Relaxed structures: Mo4AlGeC2

In Mo4AlGeC2, every Al atom was replaced by Mg, In or Sn. Each began in the structure of Mo4AlGeC2, and the atoms and the lattice relaxed within its symmetry.

Mo4AlGeC2 (P-6m2), relaxed in LDA (VASP):
{"group": "P-6m2", "cell": {"a": 3.037, "c": 12.897}, "sites": [["Al", "1a", 0, 0, 0], ["C", "2i", "2/3", "1/3", 0.254], ["Ge", "1d", "1/3", "2/3", 0.5], ["Mo", "2g", 0, 0, 0.3445], ["Mo", "2h", "1/3", "2/3", 0.1657]]}

Mo4AlGeC2 (P-6m2), relaxed in optPBE-vdW (VASP):
{"group": "P-6m2", "cell": {"a": 3.098, "c": 13.06}, "sites": [["Al", "1a", 0, 0, 0], ["C", "2i", "2/3", "1/3", 0.2539], ["Ge", "1d", "1/3", "2/3", 0.5], ["Mo", "2g", 0, 0, 0.3441], ["Mo", "2h", "1/3", "2/3", 0.1654]]}

Mo4AlGeC2 (P-6m2), relaxed in r2SCAN+SOC (our DFT code):
{"group": "P-6m2", "cell": {"a": 3.072, "c": 12.99}, "sites": [["Al", "1a", 0, 0, 0], ["C", "2i", "2/3", "1/3", 0.2547], ["Ge", "1d", "1/3", "2/3", 0.5], ["Mo", "2g", 0, 0, 0.3453], ["Mo", "2h", "1/3", "2/3", 0.1666]]}

Mo4MgGeC2 (P-6m2), relaxed in PBEsol (our DFT code):
{"group": "P-6m2", "cell": {"a": 3.071, "c": 13.301}, "sites": [["C", "2i", "2/3", "1/3", 0.2627], ["Ge", "1d", "1/3", "2/3", 0.5], ["Mg", "1a", 0, 0, 0], ["Mo", "2g", 0, 0, 0.3521], ["Mo", "2h", "1/3", "2/3", 0.1809]]}

Mo4MgGeC2 (P-6m2), relaxed in LDA (VASP):
{"group": "P-6m2", "cell": {"a": 3.057, "c": 13.213}, "sites": [["C", "2i", "2/3", "1/3", 0.2619], ["Ge", "1d", "1/3", "2/3", 0.5], ["Mg", "1a", 0, 0, 0], ["Mo", "2g", 0, 0, 0.3515], ["Mo", "2h", "1/3", "2/3", 0.1798]]}

Mo4MgGeC2 (P-6m2), relaxed in optPBE-vdW (VASP):
{"group": "P-6m2", "cell": {"a": 3.116, "c": 13.4}, "sites": [["C", "2i", "2/3", "1/3", 0.262], ["Ge", "1d", "1/3", "2/3", 0.5], ["Mg", "1a", 0, 0, 0], ["Mo", "2g", 0, 0, 0.3518], ["Mo", "2h", "1/3", "2/3", 0.18]]}

Mo4MgGeC2 (P-6m2), relaxed in r2SCAN+SOC (our DFT code):
{"group": "P-6m2", "cell": {"a": 3.1, "c": 13.304}, "sites": [["C", "2i", "2/3", "1/3", 0.2633], ["Ge", "1d", "1/3", "2/3", 0.5], ["Mg", "1a", 0, 0, 0], ["Mo", "2g", 0, 0, 0.3534], ["Mo", "2h", "1/3", "2/3", 0.1822]]}

Mo4InGeC2 (P-6m2), relaxed in LDA (VASP):
{"group": "P-6m2", "cell": {"a": 3.094, "c": 13.023}, "sites": [["C", "2i", "2/3", "1/3", 0.2618], ["Ge", "1d", "1/3", "2/3", 0.5], ["In", "1a", 0, 0, 0], ["Mo", "2g", 0, 0, 0.3495], ["Mo", "2h", "1/3", "2/3", 0.1791]]}

Mo4InGeC2 (P-6m2), relaxed in optPBE-vdW (VASP):
{"group": "P-6m2", "cell": {"a": 3.161, "c": 13.217}, "sites": [["C", "2i", "2/3", "1/3", 0.2626], ["Ge", "1d", "1/3", "2/3", 0.5], ["In", "1a", 0, 0, 0], ["Mo", "2g", 0, 0, 0.3504], ["Mo", "2h", "1/3", "2/3", 0.1808]]}

Mo4InGeC2 (P-6m2), relaxed in r2SCAN+SOC (our DFT code):
{"group": "P-6m2", "cell": {"a": 3.139, "c": 13.096}, "sites": [["C", "2i", "2/3", "1/3", 0.2628], ["Ge", "1d", "1/3", "2/3", 0.5], ["In", "1a", 0, 0, 0], ["Mo", "2g", 0, 0, 0.3512], ["Mo", "2h", "1/3", "2/3", 0.1814]]}

Mo4SnGeC2 (P-6m2), relaxed in PBEsol (our DFT code):
{"group": "P-6m2", "cell": {"a": 3.14, "c": 12.87}, "sites": [["C", "2i", "2/3", "1/3", 0.2603], ["Ge", "1d", "1/3", "2/3", 0.5], ["Mo", "2g", 0, 0, 0.3488], ["Mo", "2h", "1/3", "2/3", 0.1782], ["Sn", "1a", 0, 0, 0]]}

Mo4SnGeC2 (P-6m2), relaxed in LDA (VASP):
{"group": "P-6m2", "cell": {"a": 3.13, "c": 12.789}, "sites": [["C", "2i", "2/3", "1/3", 0.2602], ["Ge", "1d", "1/3", "2/3", 0.5], ["Mo", "2g", 0, 0, 0.3487], ["Mo", "2h", "1/3", "2/3", 0.178], ["Sn", "1a", 0, 0, 0]]}

Mo4SnGeC2 (P-6m2), relaxed in optPBE-vdW (VASP):
{"group": "P-6m2", "cell": {"a": 3.196, "c": 12.971}, "sites": [["C", "2i", "2/3", "1/3", 0.2604], ["Ge", "1d", "1/3", "2/3", 0.5], ["Mo", "2g", 0, 0, 0.3494], ["Mo", "2h", "1/3", "2/3", 0.1793], ["Sn", "1a", 0, 0, 0]]}

Mo4SnGeC2 (P-6m2), relaxed in r2SCAN+SOC (our DFT code):
{"group": "P-6m2", "cell": {"a": 3.176, "c": 12.835}, "sites": [["C", "2i", "2/3", "1/3", 0.2606], ["Ge", "1d", "1/3", "2/3", 0.5], ["Mo", "2g", 0, 0, 0.3503], ["Mo", "2h", "1/3", "2/3", 0.1798], ["Sn", "1a", 0, 0, 0]]}

Mo4SnGeC2 (P-6m2), held on the lattice of Mo4AlGeC2, relaxed in r2SCAN (our DFT code):
{"group": "P-6m2", "cell": {"a": 3.072, "c": 12.989}, "sites": [["C", "2i", "2/3", "1/3", 0.2601], ["Ge", "1d", "1/3", "2/3", 0.5], ["Mo", "2g", 0, 0, 0.3496], ["Mo", "2h", "1/3", "2/3", 0.1758], ["Sn", "1a", 0, 0, 0]]}

Mo4SnGeC2 (P-6m2), held on the lattice of Mo4AlGeC2, relaxed in PBEsol (our DFT code):
{"group": "P-6m2", "cell": {"a": 3.049, "c": 12.97}, "sites": [["C", "2i", "2/3", "1/3", 0.2598], ["Ge", "1d", "1/3", "2/3", 0.5], ["Mo", "2g", 0, 0, 0.3487], ["Mo", "2h", "1/3", "2/3", 0.1749], ["Sn", "1a", 0, 0, 0]]}

Mo4SnGeC2 (P-6m2), held on the lattice of Mo4AlGeC2, relaxed in LDA (VASP):
{"group": "P-6m2", "cell": {"a": 3.037, "c": 12.897}, "sites": [["C", "2i", "2/3", "1/3", 0.2596], ["Ge", "1d", "1/3", "2/3", 0.5], ["Mo", "2g", 0, 0, 0.3486], ["Mo", "2h", "1/3", "2/3", 0.1746], ["Sn", "1a", 0, 0, 0]]}

Mo4SnGeC2 (P-6m2), held on the lattice of Mo4AlGeC2, relaxed in optPBE-vdW (VASP):
{"group": "P-6m2", "cell": {"a": 3.098, "c": 13.059}, "sites": [["C", "2i", "2/3", "1/3", 0.2599], ["Ge", "1d", "1/3", "2/3", 0.5], ["Mo", "2g", 0, 0, 0.3492], ["Mo", "2h", "1/3", "2/3", 0.1755], ["Sn", "1a", 0, 0, 0]]}

Mo4SnGeC2 (P-6m2), held on the lattice of Mo4AlGeC2, relaxed in r2SCAN+SOC (our DFT code):
{"group": "P-6m2", "cell": {"a": 3.072, "c": 12.991}, "sites": [["C", "2i", "2/3", "1/3", 0.2601], ["Ge", "1d", "1/3", "2/3", 0.5], ["Mo", "2g", 0, 0, 0.3496], ["Mo", "2h", "1/3", "2/3", 0.1758], ["Sn", "1a", 0, 0, 0]]}
